Relaxed structures: Cd2ZnS2Te

One point defect at a time was put into Cd2ZnS2Te: Zn vacancy; Te vacancy; Zn-on-Te antisite. The perfect cell has 36 atoms. Its lattice was held, and the atoms relaxed.

Cd2ZnS2Te (Cm), relaxed in r2SCAN:
{"group": "Cm", "cell": {"a": 13.947, "b": 4.17, "c": 5.915, "beta": 114.35}, "sites": [["Cd", "2a", 0.1684, 0.5, 0.6261], ["Cd", "2a", 0.483, 0.5, 0.9993], ["S", "2a", 0.3384, 0.5, 0.5602], ["S", "2a", 0.4893, 0, 0.2558], ["Te", "2a", 0.1744, 0, 0.945], ["Zn", "2a", 0.3466, 0, 0.3636]]}

Cd2ZnS2Te (Cm), relaxed in PBEsol:
{"group": "Cm", "cell": {"a": 13.822, "b": 4.132, "c": 5.871, "beta": 114.48}, "sites": [["Cd", "2a", 0.1683, 0.5, 0.6261], ["Cd", "2a", 0.4831, 0.5, 0.9993], ["S", "2a", 0.3381, 0.5, 0.5604], ["S", "2a", 0.4895, 0, 0.2551], ["Te", "2a", 0.1743, 0, 0.9447], ["Zn", "2a", 0.3467, 0, 0.3644]]}

Cd2ZnS2Te (Cm), relaxed in r2SCAN+rVV10:
{"group": "Cm", "cell": {"a": 13.88, "b": 4.148, "c": 5.882, "beta": 114.3}, "sites": [["Cd", "2a", 0.1683, 0.5, 0.6252], ["Cd", "2a", 0.4828, 0.5, 0.9992], ["S", "2a", 0.3385, 0.5, 0.56], ["S", "2a", 0.4893, 0, 0.2559], ["Te", "2a", 0.1745, 0, 0.9455], ["Zn", "2a", 0.3466, 0, 0.3643]]}

A neutral Zn vacancy in Cd2ZnS2Te (Cm), 36-atom cell, spin-polarized, relaxed in r2SCAN:
35
Lattice="4.4859 -6.2557 5.43 -4.4859 -6.2557 -5.43 4.9742 0 -10.7345" pbc="T T T"
S 1.631 -6.256 -13.772
Cd -1.88 -6.256 -10.79
Te 2.455 -8.339 -10.491
Te 2.455 -4.172 -10.491
Cd 1.7 -6.256 -8.717
S -0.827 -6.256 -8.454
S 6.151 -8.334 -8.358
S 6.151 -4.177 -8.358
Zn 5.504 -10.414 -7.318
Zn 5.507 -6.256 -7.315
Zn 5.504 -2.098 -7.318
S 3.255 -10.428 -6.747
S 3.256 -6.256 -6.704
S 3.255 -2.083 -6.747
Cd -4.249 -6.256 -5.416
Cd 2.75 -8.365 -5.284
Cd 2.75 -4.147 -5.284
Te -0.108 -8.305 -5.073
Te -0.108 -4.207 -5.073
Te 6.865 -6.256 -5.004
Cd 6.092 -8.394 -3.257
Cd 6.092 -4.117 -3.257
Cd -0.788 -6.256 -3.189
S 3.644 -8.491 -2.967
S 3.644 -4.021 -2.967
Zn 3.049 -10.472 -1.999
Zn 3.049 -2.039 -1.999
S 0.789 -10.443 -1.357
S 0.916 -6.256 -1.405
S 0.789 -2.068 -1.357
Cd 0.339 -8.257 -0.057
Cd 0.339 -4.254 -0.057
Te 4.278 -6.256 0.121
Cd 3.741 -8.234 2.045
Cd 3.741 -4.277 2.045

A neutral Zn vacancy in Cd2ZnS2Te (Cm), 36-atom cell, spin-polarized, relaxed in PBEsol:
35
Lattice="4.438 -6.1983 5.377 -4.438 -6.1983 -5.377 4.9454 0 -10.6498" pbc="T T T"
S 1.647 -6.198 -13.657
Cd -1.876 -6.198 -10.701
Te 2.451 -8.262 -10.402
Te 2.451 -4.135 -10.402
Cd 1.7 -6.198 -8.641
S -0.809 -6.198 -8.392
S 6.114 -8.256 -8.301
S 6.114 -4.14 -8.301
Zn 5.467 -10.316 -7.266
Zn 5.472 -6.198 -7.26
Zn 5.467 -2.08 -7.266
S 3.231 -10.328 -6.683
S 3.231 -2.068 -6.683
S 3.234 -6.198 -6.638
Cd -4.204 -6.198 -5.366
Cd 2.73 -8.288 -5.229
Cd 2.73 -4.109 -5.229
Te -0.098 -8.222 -5.026
Te 6.815 -6.198 -4.962
Te -0.098 -4.174 -5.026
Cd 6.043 -8.323 -3.239
Cd 6.043 -4.074 -3.239
Cd -0.765 -6.198 -3.15
S 3.611 -8.376 -2.916
S 3.611 -4.02 -2.916
Zn 3.031 -10.374 -1.987
Zn 3.031 -2.023 -1.987
S 0.78 -10.346 -1.353
S 0.955 -6.198 -1.396
S 0.78 -2.05 -1.353
Cd 0.326 -8.178 -0.062
Cd 0.326 -4.218 -0.062
Te 4.206 -6.198 0.056
Cd 3.71 -8.143 2.001
Cd 3.71 -4.253 2.001

A neutral Zn vacancy in Cd2ZnS2Te (Cm), 36-atom cell, spin-polarized, relaxed in r2SCAN+rVV10:
35
Lattice="4.4677 -6.2224 5.4047 -4.4677 -6.2224 -5.4047 4.9435 0 -10.6758" pbc="T T T"
S 1.613 -6.222 -13.694
Cd -1.885 -6.222 -10.737
Te 2.443 -8.302 -10.437
Te 2.443 -4.143 -10.437
Cd 1.689 -6.222 -8.675
S -0.829 -6.222 -8.415
S 6.116 -8.288 -8.315
S 6.116 -4.157 -8.315
Zn 5.476 -10.354 -7.277
Zn 5.478 -6.222 -7.277
Zn 5.476 -2.091 -7.277
S 3.236 -10.367 -6.702
S 3.235 -6.222 -6.667
S 3.236 -2.078 -6.702
Cd -4.235 -6.222 -5.385
Cd 2.733 -8.313 -5.243
Cd 2.733 -4.132 -5.243
Te -0.114 -8.257 -5.048
Te 6.825 -6.222 -4.969
Te -0.114 -4.188 -5.048
Cd 6.054 -8.35 -3.225
Cd -0.788 -6.222 -3.161
Cd 6.054 -4.095 -3.225
S 3.611 -8.414 -2.924
S 3.611 -4.03 -2.924
Zn 3.034 -10.412 -1.99
Zn 3.034 -2.033 -1.99
S 0.781 -10.39 -1.355
S 0.949 -6.222 -1.417
S 0.781 -2.054 -1.355
Cd 0.345 -8.207 -0.066
Cd 0.345 -4.237 -0.066
Te 4.245 -6.222 0.087
Cd 3.727 -8.18 2.027
Cd 3.727 -4.264 2.027

A neutral Te vacancy in Cd2ZnS2Te (Cm), 36-atom cell, relaxed in r2SCAN:
35
Lattice="4.4859 -6.2557 5.43 -4.4859 -6.2557 -5.43 4.9742 0 -10.7345" pbc="T T T"
S 1.655 -6.256 -13.656
Cd -1.697 -6.256 -10.821
Te 2.342 -8.579 -10.31
Te 2.342 -3.932 -10.31
Cd 1.688 -6.256 -8.794
S -0.849 -6.256 -8.406
S 6.151 -8.301 -8.301
S 6.151 -4.21 -8.301
Zn 5.297 -6.256 -7.637
Zn 5.512 -10.39 -7.158
Zn 5.512 -2.121 -7.158
S 3.247 -10.436 -6.798
S 3.247 -2.075 -6.798
S 3.237 -6.256 -6.706
Cd 2.698 -8.416 -5.367
Cd -3.779 -6.256 -5.367
Cd 2.698 -4.096 -5.367
Te -0.122 -8.334 -5.064
Te -0.122 -4.178 -5.064
Cd 6.26 -7.626 -3.563
Cd 6.26 -4.885 -3.563
Cd -0.762 -6.256 -3.307
S 3.652 -8.315 -3.014
S 3.652 -4.196 -3.014
Zn 3.071 -10.365 -1.963
Zn 3.004 -6.256 -1.978
Zn 3.071 -2.146 -1.963
S 0.772 -10.435 -1.341
S 0.754 -6.256 -1.276
S 0.772 -2.076 -1.341
Cd 0.149 -8.362 0.051
Cd 0.149 -4.149 0.051
Te 4.438 -6.256 0.282
Cd 3.72 -8.284 2.021
Cd 3.72 -4.228 2.021

A neutral Te vacancy in Cd2ZnS2Te (Cm), 36-atom cell, relaxed in PBEsol:
35
Lattice="4.438 -6.1983 5.377 -4.438 -6.1983 -5.377 4.9454 0 -10.6498" pbc="T T T"
S 1.661 -6.198 -13.536
Cd -1.666 -6.198 -10.726
Te 2.333 -8.511 -10.217
Te 2.333 -3.886 -10.217
Cd 1.694 -6.198 -8.73
S -0.82 -6.198 -8.336
S 6.115 -8.232 -8.24
S 6.115 -4.164 -8.24
Zn 5.263 -6.198 -7.574
Zn 5.475 -10.294 -7.111
Zn 5.475 -2.103 -7.111
S 3.218 -10.341 -6.75
S 3.207 -6.198 -6.65
S 3.218 -2.055 -6.75
Cd 2.68 -8.338 -5.327
Cd -3.728 -6.198 -5.318
Cd 2.68 -4.058 -5.327
Te -0.11 -8.255 -5.019
Te -0.11 -4.142 -5.019
Cd 6.199 -7.561 -3.528
Cd 6.199 -4.836 -3.528
Cd -0.756 -6.198 -3.277
S 3.633 -8.239 -2.997
S 3.633 -4.157 -2.997
Zn 3.047 -10.275 -1.955
Zn 2.974 -6.198 -1.971
Zn 3.047 -2.122 -1.955
S 0.767 -10.335 -1.329
S 0.743 -6.198 -1.263
S 0.767 -2.061 -1.329
Cd 0.142 -8.284 0.054
Cd 0.142 -4.112 0.054
Te 4.402 -6.198 0.268
Cd 3.687 -8.206 1.997
Cd 3.687 -4.19 1.997

A neutral Te vacancy in Cd2ZnS2Te (Cm), 36-atom cell, relaxed in r2SCAN+rVV10:
35
Lattice="4.4677 -6.2224 5.4047 -4.4677 -6.2224 -5.4047 4.9435 0 -10.6758" pbc="T T T"
S 1.627 -6.222 -13.58
Cd -1.693 -6.222 -10.776
Te 2.324 -8.523 -10.256
Te 2.324 -3.922 -10.256
Cd 1.674 -6.222 -8.726
S -0.856 -6.222 -8.366
S 6.119 -8.259 -8.241
S 6.119 -4.185 -8.241
Zn 5.278 -6.222 -7.563
Zn 5.477 -10.337 -7.121
Zn 5.477 -2.108 -7.121
S 3.214 -10.38 -6.782
S 3.214 -2.065 -6.782
S 3.215 -6.222 -6.652
Cd 2.677 -8.38 -5.334
Cd -3.808 -6.222 -5.337
Cd 2.677 -4.065 -5.334
Te -0.128 -8.285 -5.037
Te -0.128 -4.159 -5.037
Cd 6.241 -7.587 -3.579
Cd 6.241 -4.857 -3.579
Cd -0.771 -6.222 -3.279
S 3.651 -8.274 -3.001
S 3.651 -4.171 -3.001
Zn 3.057 -10.311 -1.954
Zn 2.997 -6.222 -1.976
Zn 3.057 -2.133 -1.954
S 0.766 -10.376 -1.329
S 0.757 -6.222 -1.269
S 0.766 -2.069 -1.329
Cd 0.155 -8.312 0.062
Cd 0.155 -4.132 0.062
Te 4.419 -6.222 0.279
Cd 3.706 -8.24 2.018
Cd 3.706 -4.205 2.018

A neutral Zn-on-Te antisite in Cd2ZnS2Te (Cm), 36-atom cell, relaxed in r2SCAN:
36
Lattice="4.4859 -6.2557 5.43 -4.4859 -6.2557 -5.43 4.9742 0 -10.7345" pbc="T T T"
S 1.552 -6.256 -13.794
Cd -1.7 -6.256 -10.732
Te 2.303 -8.647 -10.309
Te 2.303 -3.864 -10.309
Cd 1.832 -6.256 -8.8
S 6.172 -8.394 -8.414
S -0.746 -6.256 -8.39
S 6.172 -4.118 -8.414
Zn 5.722 -6.256 -7.502
Zn 5.538 -10.416 -7.225
Zn 5.538 -2.096 -7.225
S 3.281 -10.425 -6.696
S 3.486 -6.256 -6.744
S 3.281 -2.086 -6.696
Cd -4.209 -6.256 -5.538
Cd 2.762 -8.311 -5.378
Cd 2.762 -4.201 -5.378
Zn 6.967 -6.256 -5.303
Te -0.05 -8.313 -5.104
Te -0.05 -4.198 -5.104
Cd -0.865 -6.256 -3.402
Cd 6.095 -7.705 -3.155
Cd 6.095 -4.807 -3.155
S 3.57 -8.306 -2.96
S 3.57 -4.205 -2.96
Zn 3.089 -10.417 -1.941
Zn 2.89 -6.256 -1.906
Zn 3.089 -2.094 -1.941
S 0.804 -10.413 -1.404
S 0.804 -2.098 -1.404
S 0.631 -6.256 -1.315
Cd 0.104 -8.389 0.004
Cd 0.104 -4.123 0.004
Te 4.417 -6.256 0.292
Cd 3.734 -8.339 1.996
Cd 3.734 -4.173 1.996

A neutral Zn-on-Te antisite in Cd2ZnS2Te (Cm), 36-atom cell, relaxed in PBEsol:
36
Lattice="4.438 -6.1983 5.377 -4.438 -6.1983 -5.377 4.9454 0 -10.6498" pbc="T T T"
S 1.566 -6.198 -13.673
Cd -1.667 -6.198 -10.646
Te 2.294 -8.581 -10.214
Te 2.294 -3.816 -10.214
Cd 1.829 -6.198 -8.735
S 6.136 -8.316 -8.348
S -0.721 -6.198 -8.321
S 6.136 -4.081 -8.348
Zn 5.659 -6.198 -7.455
Zn 5.507 -10.321 -7.17
Zn 5.507 -2.075 -7.17
S 3.447 -6.198 -6.691
S 3.258 -10.328 -6.649
S 3.258 -2.069 -6.649
Cd -4.155 -6.198 -5.475
Cd 2.74 -8.237 -5.338
Zn 6.937 -6.198 -5.276
Cd 2.74 -4.16 -5.338
Te -0.043 -8.237 -5.055
Te -0.043 -4.159 -5.055
Cd -0.85 -6.198 -3.367
Cd 6.042 -7.629 -3.141
Cd 6.042 -4.767 -3.141
S 3.545 -8.231 -2.942
S 3.545 -4.166 -2.942
Zn 3.064 -10.324 -1.934
Zn 2.863 -6.198 -1.9
Zn 3.064 -2.072 -1.934
S 0.795 -10.316 -1.389
S 0.795 -2.081 -1.389
S 0.62 -6.198 -1.294
Cd 0.096 -8.314 0.009
Cd 0.096 -4.083 0.009
Te 4.385 -6.198 0.275
Cd 3.702 -8.255 1.973
Cd 3.702 -4.142 1.973

A neutral Zn-on-Te antisite in Cd2ZnS2Te (Cm), 36-atom cell, relaxed in r2SCAN+rVV10:
36
Lattice="4.4677 -6.2224 5.4047 -4.4677 -6.2224 -5.4047 4.9435 0 -10.6758" pbc="T T T"
S 1.523 -6.222 -13.723
Cd -1.694 -6.222 -10.679
Te 2.277 -8.61 -10.249
Te 2.277 -3.835 -10.249
Cd 1.831 -6.222 -8.744
S 6.143 -8.356 -8.37
S 6.143 -4.089 -8.37
S -0.74 -6.222 -8.349
Zn 5.72 -6.222 -7.463
Zn 5.509 -10.361 -7.187
Zn 5.509 -2.084 -7.187
S 3.257 -10.366 -6.665
S 3.488 -6.222 -6.708
S 3.257 -2.079 -6.665
Cd -4.216 -6.222 -5.513
Cd 2.752 -8.26 -5.35
Zn 6.919 -6.222 -5.26
Cd 2.752 -4.184 -5.35
Te -0.048 -8.264 -5.082
Te -0.048 -4.181 -5.082
Cd -0.875 -6.222 -3.382
Cd 6.056 -7.664 -3.13
Cd 6.056 -4.781 -3.13
S 3.545 -8.263 -2.939
S 3.545 -4.182 -2.939
Zn 3.076 -10.367 -1.933
Zn 2.864 -6.222 -1.895
Zn 3.076 -2.078 -1.933
S 0.801 -10.359 -1.396
S 0.801 -2.086 -1.396
S 0.613 -6.222 -1.304
Cd 0.097 -8.349 0.007
Cd 0.097 -4.096 0.007
Te 4.398 -6.222 0.286
Cd 3.724 -8.297 1.988
Cd 3.724 -4.148 1.988
